Relaxed structures: CaLaRhNi

In CaLaRhNi, every Ni atom was replaced by Co, Cu or Pt. Each began in the structure of CaLaRhNi, and the atoms and the lattice relaxed within its symmetry.

CaLaRhNi (Amm2), relaxed in PBEsol (our DFT code):
{"group": "Amm2", "cell": {"a": 4.082, "b": 3.995, "c": 10.669}, "sites": [["Ca", "2a", 0, 0, 0.0004], ["La", "2b", 0.5, 0, 0.2824], ["Ni", "2b", 0.5, 0, 0.576], ["Rh", "2a", 0, 0, 0.7121]]}

CaLaRhNi (Amm2), relaxed in HSE06 (our DFT code):
{"group": "Amm2", "cell": {"a": 4.127, "b": 4.014, "c": 10.923}, "sites": [["Ca", "2a", 0, 0, 0.0014], ["La", "2b", 0.5, 0, 0.2795], ["Ni", "2b", 0.5, 0, 0.5752], ["Rh", "2a", 0, 0, 0.7148]]}

CaLaRhNi (Amm2), relaxed in sX-LDA (VASP):
{"group": "Amm2", "cell": {"a": 4.077, "b": 3.907, "c": 10.816}, "sites": [["Ca", "2a", 0, 0, 0.0035], ["La", "2b", 0.5, 0, 0.2769], ["Ni", "2b", 0.5, 0, 0.5683], ["Rh", "2a", 0, 0, 0.7222]]}

CaLaRhCo (Amm2), spin-polarized, relaxed in r2SCAN (our DFT code) (doubtful):
{"group": "Amm2", "cell": {"a": 4.113, "b": 4.239, "c": 10.982}, "sites": [["Ca", "2a", 0, 0, 0.0009], ["Co", "2b", 0.5, 0, 0.4147], ["La", "2b", 0.5, 0, 0.7166], ["Rh", "2a", 0, 0, 0.2969]]}

CaLaRhCu (Amm2), relaxed in r2SCAN (our DFT code):
{"group": "Amm2", "cell": {"a": 4.135, "b": 4.025, "c": 11.281}, "sites": [["Ca", "2a", 0, 0, 0.0016], ["Cu", "2b", 0.5, 0, 0.5734], ["La", "2b", 0.5, 0, 0.2786], ["Rh", "2a", 0, 0, 0.7173]]}

CaLaRhPt (Amm2), relaxed in HSE06 (our DFT code):
{"group": "Amm2", "cell": {"a": 4.237, "b": 3.982, "c": 11.076}, "sites": [["Ca", "2a", 0, 0, 0.002], ["La", "2b", 0.5, 0, 0.2819], ["Pt", "2b", 0.5, 0, 0.5617], ["Rh", "2a", 0, 0, 0.7252]]}

CaLaRhPt (Amm2), relaxed in sX-LDA (VASP):
{"group": "Amm2", "cell": {"a": 4.215, "b": 3.881, "c": 10.971}, "sites": [["Ca", "2a", 0, 0, 0.0037], ["La", "2b", 0.5, 0, 0.2799], ["Pt", "2b", 0.5, 0, 0.5572], ["Rh", "2a", 0, 0, 0.7302]]}

CaLaRhPt (Amm2), held on the lattice of CaLaRhNi, relaxed in PBEsol (our DFT code):
{"group": "Amm2", "cell": {"a": 4.081, "b": 3.994, "c": 10.673}, "sites": [["Ca", "2a", 0, 0, 0.001], ["La", "2b", 0.5, 0, 0.285], ["Pt", "2b", 0.5, 0, 0.5595], ["Rh", "2a", 0, 0, 0.7255]]}

CaLaRhPt (Amm2), held on the lattice of CaLaRhNi, relaxed in r2SCAN (our DFT code):
{"group": "Amm2", "cell": {"a": 4.127, "b": 4.074, "c": 10.788}, "sites": [["Ca", "2a", 0, 0, 0.0014], ["La", "2b", 0.5, 0, 0.2852], ["Pt", "2b", 0.5, 0, 0.5596], ["Rh", "2a", 0, 0, 0.7247]]}

CaLaRhPt (Amm2), held on the lattice of CaLaRhNi, relaxed in HSE06 (our DFT code):
{"group": "Amm2", "cell": {"a": 4.132, "b": 4.004, "c": 10.944}, "sites": [["Ca", "2a", 0, 0, 0.0013], ["La", "2b", 0.5, 0, 0.2835], ["Pt", "2b", 0.5, 0, 0.56], ["Rh", "2a", 0, 0, 0.7262]]}
